Relaxed structures: Ta4CuNi2

In Ta4CuNi2, every Ni atom was replaced by Ag or Au. Each began in the structure of Ta4CuNi2, and the atoms and the lattice relaxed within its symmetry.

Ta4CuNi2 (Cmmm), relaxed in SOGGA (VASP):
{"group": "Cmmm", "cell": {"a": 4.851, "b": 8.369, "c": 4.981}, "sites": [["Cu", "2c", 0, 0.5, 0.5], ["Ni", "4f", 0.25, 0.25, 0.5], ["Ta", "4i", 0, 0.3329, 0], ["Ta", "4k", 0, 0, 0.2461]]}

Ta4CuNi2 (Cmmm), relaxed in r2SCAN+rVV10 (our DFT code):
{"group": "Cmmm", "cell": {"a": 4.875, "b": 8.41, "c": 4.986}, "sites": [["Cu", "2c", 0, 0.5, 0.5], ["Ni", "4f", 0.25, 0.25, 0.5], ["Ta", "4i", 0, 0.3328, 0], ["Ta", "4k", 0, 0, 0.2458]]}

Ta4CuAg2 (Cmmm), relaxed in PBEsol (our DFT code):
{"group": "Cmmm", "cell": {"a": 5.11, "b": 8.753, "c": 5.134}, "sites": [["Ag", "4f", 0.25, 0.25, 0.5], ["Cu", "2c", 0, 0.5, 0.5], ["Ta", "4i", 0, 0.3383, 0], ["Ta", "4k", 0, 0, 0.2369]]}

Ta4CuAg2 (Cmmm), relaxed in r2SCAN+rVV10 (our DFT code):
{"group": "Cmmm", "cell": {"a": 5.122, "b": 8.791, "c": 5.144}, "sites": [["Ag", "4f", 0.25, 0.25, 0.5], ["Cu", "2c", 0, 0.5, 0.5], ["Ta", "4i", 0, 0.3382, 0], ["Ta", "4k", 0, 0, 0.2363]]}

Ta4CuAg2 (Cmmm), relaxed in HSE06 (our DFT code):
{"group": "Cmmm", "cell": {"a": 5.149, "b": 8.835, "c": 5.18}, "sites": [["Ag", "4f", 0.25, 0.25, 0.5], ["Cu", "2c", 0, 0.5, 0.5], ["Ta", "4i", 0, 0.3379, 0], ["Ta", "4k", 0, 0, 0.2351]]}

Ta4CuAu2 (Cmmm), relaxed in PBEsol (our DFT code):
{"group": "Cmmm", "cell": {"a": 5.139, "b": 8.819, "c": 5.099}, "sites": [["Au", "4f", 0.25, 0.25, 0.5], ["Cu", "2c", 0, 0.5, 0.5], ["Ta", "4i", 0, 0.3384, 0], ["Ta", "4k", 0, 0, 0.2383]]}

Ta4CuAu2 (Cmmm), relaxed in SOGGA (VASP):
{"group": "Cmmm", "cell": {"a": 5.119, "b": 8.8, "c": 5.09}, "sites": [["Au", "4f", 0.25, 0.25, 0.5], ["Cu", "2c", 0, 0.5, 0.5], ["Ta", "4i", 0, 0.338, 0], ["Ta", "4k", 0, 0, 0.2388]]}

Ta4CuAu2 (Cmmm), relaxed in r2SCAN+rVV10 (our DFT code):
{"group": "Cmmm", "cell": {"a": 5.15, "b": 8.855, "c": 5.103}, "sites": [["Au", "4f", 0.25, 0.25, 0.5], ["Cu", "2c", 0, 0.5, 0.5], ["Ta", "4i", 0, 0.3386, 0], ["Ta", "4k", 0, 0, 0.238]]}

Ta4CuAu2 (Cmmm), relaxed in HSE06 (our DFT code):
{"group": "Cmmm", "cell": {"a": 5.152, "b": 8.921, "c": 5.126}, "sites": [["Au", "4f", 0.25, 0.25, 0.5], ["Cu", "2c", 0, 0.5, 0.5], ["Ta", "4i", 0, 0.3386, 0], ["Ta", "4k", 0, 0, 0.2379]]}

Ta4CuAu2 (Cmmm), held on the lattice of Ta4CuNi2, relaxed in r2SCAN (our DFT code):
{"group": "Cmmm", "cell": {"a": 4.891, "b": 8.438, "c": 5.001}, "sites": [["Au", "4f", 0.25, 0.25, 0.5], ["Cu", "2c", 0, 0.5, 0.5], ["Ta", "4i", 0, 0.3379, 0], ["Ta", "4k", 0, 0, 0.2368]]}

Ta4CuAu2 (Cmmm), held on the lattice of Ta4CuNi2, relaxed in PBEsol (our DFT code):
{"group": "Cmmm", "cell": {"a": 4.861, "b": 8.385, "c": 4.985}, "sites": [["Au", "4f", 0.25, 0.25, 0.5], ["Cu", "2c", 0, 0.5, 0.5], ["Ta", "4i", 0, 0.3378, 0], ["Ta", "4k", 0, 0, 0.2372]]}

Ta4CuAu2 (Cmmm), held on the lattice of Ta4CuNi2, relaxed in r2SCAN+rVV10 (our DFT code):
{"group": "Cmmm", "cell": {"a": 4.875, "b": 8.41, "c": 4.985}, "sites": [["Au", "4f", 0.25, 0.25, 0.5], ["Cu", "2c", 0, 0.5, 0.5], ["Ta", "4i", 0, 0.3378, 0], ["Ta", "4k", 0, 0, 0.2369]]}

Ta4CuAu2 (Cmmm), held on the lattice of Ta4CuNi2, relaxed in HSE06 (our DFT code):
{"group": "Cmmm", "cell": {"a": 4.9, "b": 8.44, "c": 5.011}, "sites": [["Au", "4f", 0.25, 0.25, 0.5], ["Cu", "2c", 0, 0.5, 0.5], ["Ta", "4i", 0, 0.3379, 0], ["Ta", "4k", 0, 0, 0.2368]]}
